Relaxed structures: CaHg2

In CaHg2, a fraction x of the Ca atoms was replaced by Sr. Every composition used one cell of 12 atoms with 4 of these sites, and the atoms and the lattice relaxed.

CaHg2 (C2/m), relaxed in PBEsol (our DFT code):
{"group": "C2/m", "cell": {"a": 9.796, "b": 7.01, "c": 4.898, "beta": 119.91}, "sites": [["Ca", "4i", 0.2427, 0, 0.9929], ["Hg", "8j", 0.0835, 0.2584, 0.3333]]}

SrCaHg4 (Cm), relaxed in PBEsol (our DFT code):
{"group": "Cm", "cell": {"a": 9.872, "b": 7.322, "c": 4.946, "beta": 119.94}, "sites": [["Ca", "2a", 0.2261, 0, 0.9767], ["Hg", "4b", 0.084, 0.2754, 0.3339], ["Hg", "4b", 0.4154, 0.2173, 0.6655], ["Sr", "2a", 0.2751, 0.5, 0.0246]]}

SrCaHg4 (Cm), relaxed in r2SCAN (our DFT code):
{"group": "Cm", "cell": {"a": 9.989, "b": 7.472, "c": 4.983, "beta": 119.86}, "sites": [["Ca", "2a", 0.2386, 0, 0.9887], ["Hg", "4b", 0.0836, 0.2583, 0.3336], ["Hg", "4b", 0.4161, 0.23, 0.6661], ["Sr", "2a", 0.262, 0.5, 0.0119]]}

SrCaHg4 (Cm), relaxed in r2SCAN-L (VASP):
{"group": "Cm", "cell": {"a": 10.115, "b": 7.492, "c": 5.036, "beta": 119.8}, "sites": [["Ca", "2a", 0.2417, 0, 0.9917], ["Hg", "4b", 0.0838, 0.2527, 0.3338], ["Hg", "4b", 0.4162, 0.2337, 0.6663], ["Sr", "2a", 0.2582, 0.5, 0.0081]]}

SrCaHg4 (Cm), relaxed in HSE06 (our DFT code):
{"group": "Cm", "cell": {"a": 10.032, "b": 7.541, "c": 5.015, "beta": 119.86}, "sites": [["Ca", "2a", 0.2385, 0, 0.9888], ["Hg", "4b", 0.0835, 0.2607, 0.3332], ["Hg", "4b", 0.4159, 0.2305, 0.6661], ["Sr", "2a", 0.2626, 0.5, 0.0124]]}

Sr3CaHg8 (Cm), relaxed in r2SCAN (our DFT code):
{"group": "Cm", "cell": {"a": 10.05, "b": 7.62, "c": 10.033, "beta": 120.04}, "sites": [["Ca", "2a", 0.2504, 0, 0.4982], ["Hg", "4b", 0.0826, 0.2475, 0.6651], ["Hg", "4b", 0.0844, 0.249, 0.1687], ["Hg", "4b", 0.4157, 0.24, 0.8312], ["Hg", "4b", 0.4174, 0.2523, 0.335], ["Sr", "2a", 0.248, 0, 0.0011], ["Sr", "2a", 0.2493, 0.5, 0.5017], ["Sr", "2a", 0.2523, 0.5, 0.999]]}

Sr3CaHg8 (Cm), relaxed in HSE06 (our DFT code):
{"group": "Cm", "cell": {"a": 10.109, "b": 7.693, "c": 10.094, "beta": 120.02}, "sites": [["Ca", "2a", 0.2509, 0, 0.4992], ["Hg", "4b", 0.0826, 0.2474, 0.6651], ["Hg", "4b", 0.0844, 0.2474, 0.1686], ["Hg", "4b", 0.4157, 0.2437, 0.8313], ["Hg", "4b", 0.4174, 0.2523, 0.3349], ["Sr", "2a", 0.2487, 0.5, 0.5008], ["Sr", "2a", 0.2495, 0, 0.0011], ["Sr", "2a", 0.2507, 0.5, 0.999]]}

SrHg2 (Cmmm), relaxed in PBEsol (our DFT code) (doubtful: the cell's symmetry or starting geometry may have kept it from a lower structure):
{"group": "Cmmm", "cell": {"a": 4.986, "b": 8.623, "c": 3.847}, "sites": [["Hg", "4i", 0, 0.3333, 0], ["Sr", "2d", 0, 0, 0.5]]}

SrHg2 (Cmmm), relaxed in r2SCAN (our DFT code) (doubtful: the cell's symmetry or starting geometry may have kept it from a lower structure):
{"group": "Cmmm", "cell": {"a": 5.031, "b": 8.698, "c": 3.936}, "sites": [["Hg", "4i", 0, 0.3332, 0], ["Sr", "2d", 0, 0, 0.5]]}

SrHg2 (Cmmm), relaxed in r2SCAN-L (VASP) (doubtful: the cell's symmetry or starting geometry may have kept it from a lower structure):
{"group": "Cmmm", "cell": {"a": 5.099, "b": 8.815, "c": 3.93}, "sites": [["Hg", "4i", 0, 0.3333, 0], ["Sr", "2d", 0, 0, 0.5]]}

SrHg2 (Cmmm), relaxed in HSE06 (our DFT code) (doubtful: the cell's symmetry or starting geometry may have kept it from a lower structure):
{"group": "Cmmm", "cell": {"a": 5.059, "b": 8.756, "c": 3.978}, "sites": [["Hg", "4i", 0, 0.3333, 0], ["Sr", "2d", 0, 0, 0.5]]}
